Relaxed structures: CaGa2As2

In CaGa2As2, every As atom was replaced by P or Sb. Each began in the structure of CaGa2As2, and the atoms and the lattice relaxed within its symmetry.

CaGa2P2 (R-3m), relaxed in PBE (VASP):
{"group": "R-3m", "cell": {"a": 3.879, "c": 24.719}, "sites": [["Ca", "3a", 0, 0, 0], ["Ga", "6c", 0, 0, 0.4501], ["P", "6c", 0, 0, 0.2569]]}

CaGa2P2 (R-3m), held on the lattice of CaGa2As2, relaxed in PBE (VASP):
{"group": "R-3m", "cell": {"a": 4.038, "c": 25.215}, "sites": [["Ca", "3a", 0, 0, 0], ["Ga", "6c", 0, 0, 0.4497], ["P", "6c", 0, 0, 0.2564]]}
